Relaxed structures: IrNiCu2

Films of IrNiCu2 with (110) faces were cut to different thicknesses. Each has the bulk's composition, and bare surfaces. The in-plane lattice was held at the bulk's, and all atoms relaxed.

IrNiCu2 (P4mm), relaxed in r2SCAN:
{"group": "P4mm", "cell": {"a": 2.617, "c": 7.02}, "sites": [["Cu", "1a", 0, 0, 0.5174], ["Cu", "1b", 0.5, 0.5, 0.7605], ["Ir", "1b", 0.5, 0.5, 0.248], ["Ni", "1a", 0, 0, 0.9991]]}

IrNiCu2 (P4mm), relaxed in r2SCAN+rVV10:
{"group": "P4mm", "cell": {"a": 2.611, "c": 6.975}, "sites": [["Cu", "1a", 0, 0, 0.518], ["Cu", "1b", 0.5, 0.5, 0.7602], ["Ir", "1b", 0.5, 0.5, 0.2483], ["Ni", "1a", 0, 0, 0.9985]]}

The (110) surface of IrNiCu2 (P4mm), 3.7 Å film, spin-polarized, relaxed in r2SCAN:
8
Lattice="7.0205 0 0 0 3.7006 0 0 0 14.8426" pbc="T T F"
Cu 3.38 1.85 6.522
Cu 1.694 0 6.557
Ir 5.281 0 6.572
Ni 0 1.85 6.552
Ni 0 0 8.291
Cu 3.38 0 8.32
Cu 1.694 1.85 8.286
Ir 5.281 1.85 8.271

The (110) surface of IrNiCu2 (P4mm), 3.7 Å film, spin-polarized, relaxed in PBEsol:
8
Lattice="7.0052 0 0 0 3.6852 0 0 0 14.8426" pbc="T T F"
Cu 3.382 1.843 6.517
Cu 1.697 0 6.554
Ir 5.254 0 6.575
Ni 0 1.843 6.574
Ni 0 0 8.268
Cu 3.382 0 8.326
Cu 1.697 1.843 8.289
Ir 5.254 1.843 8.267

The (110) surface of IrNiCu2 (P4mm), 3.7 Å film, spin-polarized, relaxed in r2SCAN+rVV10:
8
Lattice="6.9752 0 0 0 3.6919 0 0 0 14.8426" pbc="T T F"
Ni 0 1.846 6.546
Cu 3.358 1.846 6.519
Cu 1.683 0 6.555
Ir 5.248 0 6.568
Ni 0 0 8.297
Cu 3.358 0 8.323
Cu 1.683 1.846 8.287
Ir 5.248 1.846 8.275

The (110) surface of IrNiCu2 (P4mm), 5.5 Å film, relaxed in r2SCAN:
12
Lattice="7.0205 0 0 0 3.7006 0 0 0 16.6852" pbc="T T F"
Cu 1.683 0 6.54
Ir 5.262 0 6.536
Cu 3.41 1.85 6.526
Ni 6.996 1.85 6.624
Ni 0.051 0 8.343
Cu 3.362 0 8.343
Cu 1.715 1.85 8.343
Ir 5.276 1.85 8.343
Cu 1.683 0 10.145
Ir 5.262 0 10.15
Ni 6.996 1.85 10.061
Cu 3.41 1.85 10.159

The (110) surface of IrNiCu2 (P4mm), 5.5 Å film, relaxed in PBEsol:
12
Lattice="7.0052 0 0 0 3.6852 0 0 0 16.6852" pbc="T T F"
Cu 1.678 0 6.544
Ir 5.252 0 6.547
Cu 3.403 1.843 6.528
Ni 6.989 1.843 6.627
Ni 0.041 0 8.343
Cu 3.358 0 8.343
Cu 1.713 1.843 8.343
Ir 5.253 1.843 8.343
Cu 1.678 0 10.141
Ir 5.252 0 10.138
Ni 6.989 1.843 10.058
Cu 3.403 1.843 10.157

The (110) surface of IrNiCu2 (P4mm), 5.5 Å film, relaxed in r2SCAN+rVV10:
12
Lattice="6.9752 0 0 0 3.6919 0 0 0 16.6852" pbc="T T F"
Cu 1.673 0 6.536
Ir 5.228 0 6.535
Cu 3.384 1.846 6.523
Ni 6.956 1.846 6.622
Ni 0.052 0 8.343
Cu 3.338 0 8.343
Cu 1.706 1.846 8.343
Ir 5.24 1.846 8.343
Cu 1.673 0 10.149
Ni 6.956 1.846 10.063
Ir 5.228 0 10.15
Cu 3.384 1.846 10.162

The (110) surface of IrNiCu2 (P4mm), 7.4 Å film, relaxed in r2SCAN:
16
Lattice="7.0205 0 0 0 3.7006 0 0 0 18.5277" pbc="T T F"
Ir 5.259 0 6.526
Cu 3.404 1.85 6.53
Cu 1.686 0 6.573
Ni 6.991 1.85 6.607
Ni 0.015 0 8.346
Cu 1.694 1.85 8.348
Ir 5.29 1.85 8.312
Cu 3.392 0 8.359
Cu 1.694 0 10.18
Ir 5.29 0 10.216
Ni 0.015 1.85 10.182
Cu 3.392 1.85 10.169
Ni 6.991 0 11.921
Cu 3.404 0 11.998
Cu 1.686 1.85 11.954
Ir 5.259 1.85 12.002

The (110) surface of IrNiCu2 (P4mm), 7.4 Å film, relaxed in PBEsol:
16
Lattice="7.0052 0 0 0 3.6852 0 0 0 18.5277" pbc="T T F"
Ir 5.251 0 6.538
Cu 3.401 1.843 6.534
Cu 1.678 0 6.578
Ni 6.981 1.843 6.615
Ir 5.269 1.843 8.32
Ni 0.013 0 8.355
Cu 3.384 0 8.357
Cu 1.694 1.843 8.35
Cu 1.694 0 10.178
Ir 5.269 0 10.207
Ni 0.013 1.843 10.173
Cu 3.384 1.843 10.171
Ni 6.981 0 11.913
Cu 1.678 1.843 11.95
Cu 3.401 0 11.994
Ir 5.251 1.843 11.99

The (110) surface of IrNiCu2 (P4mm), 7.4 Å film, relaxed in r2SCAN+rVV10:
16
Lattice="6.9752 0 0 0 3.6919 0 0 0 18.5277" pbc="T T F"
Ir 5.225 0 6.525
Cu 3.378 1.846 6.528
Cu 1.674 0 6.57
Ni 6.951 1.846 6.607
Ni 0.018 0 8.349
Cu 1.685 1.846 8.349
Ir 5.253 1.846 8.314
Cu 3.367 0 8.358
Cu 1.685 0 10.178
Ir 5.253 0 10.214
Ni 0.018 1.846 10.179
Cu 3.367 1.846 10.169
Ni 6.951 0 11.921
Cu 3.378 0 12
Cu 1.674 1.846 11.957
Ir 5.225 1.846 12.002

The (110) surface of IrNiCu2 (P4mm), 9.2 Å film, relaxed in r2SCAN:
20
Lattice="7.0205 0 0 0 3.7006 0 0 0 20.3703" pbc="T T F"
Ir 5.278 0 6.515
Cu 3.395 1.85 6.526
Cu 1.673 0 6.569
Ni 7.002 1.85 6.603
Cu 3.386 0 8.347
Ir 5.266 1.85 8.297
Ni 0.015 0 8.362
Cu 1.697 1.85 8.358
Cu 1.688 0 10.185
Ir 5.305 0 10.185
Cu 3.411 1.85 10.185
Ni 7.004 1.85 10.185
Ni 0.015 0 12.009
Cu 3.386 0 12.024
Cu 1.697 1.85 12.012
Ir 5.266 1.85 12.073
Cu 1.673 0 13.802
Cu 3.395 1.85 13.845
Ni 7.002 1.85 13.767
Ir 5.278 0 13.855

The (110) surface of IrNiCu2 (P4mm), 9.2 Å film, relaxed in PBEsol:
20
Lattice="7.0052 0 0 0 3.6852 0 0 0 20.3703" pbc="T T F"
Ir 5.268 0 6.533
Cu 3.394 1.843 6.534
Cu 1.67 0 6.577
Ni 6.99 1.843 6.613
Ir 5.247 1.843 8.312
Ni 0.014 0 8.368
Cu 3.38 0 8.35
Cu 1.695 1.843 8.364
Cu 1.686 0 10.185
Ir 5.289 0 10.185
Cu 3.401 1.843 10.185
Ni 6.989 1.843 10.185
Ni 0.014 0 12.002
Cu 3.38 0 12.02
Cu 1.695 1.843 12.007
Ir 5.247 1.843 12.058
Cu 1.67 0 13.793
Ir 5.268 0 13.837
Cu 3.394 1.843 13.836
Ni 6.99 1.843 13.757

The (110) surface of IrNiCu2 (P4mm), 9.2 Å film, relaxed in r2SCAN+rVV10:
20
Lattice="6.9752 0 0 0 3.6919 0 0 0 20.3703" pbc="T T F"
Ir 5.242 0 6.517
Cu 3.37 1.846 6.526
Cu 1.664 0 6.567
Ni 6.961 1.846 6.604
Cu 3.361 0 8.349
Ir 5.231 1.846 8.301
Ni 0.019 0 8.364
Cu 1.688 1.846 8.361
Cu 1.679 0 10.185
Ir 5.267 0 10.185
Cu 3.385 1.846 10.185
Ni 6.964 1.846 10.185
Ni 0.019 0 12.006
Cu 3.361 0 12.021
Cu 1.688 1.846 12.009
Ir 5.231 1.846 12.069
Cu 1.664 0 13.803
Cu 3.37 1.846 13.845
Ni 6.961 1.846 13.766
Ir 5.242 0 13.853
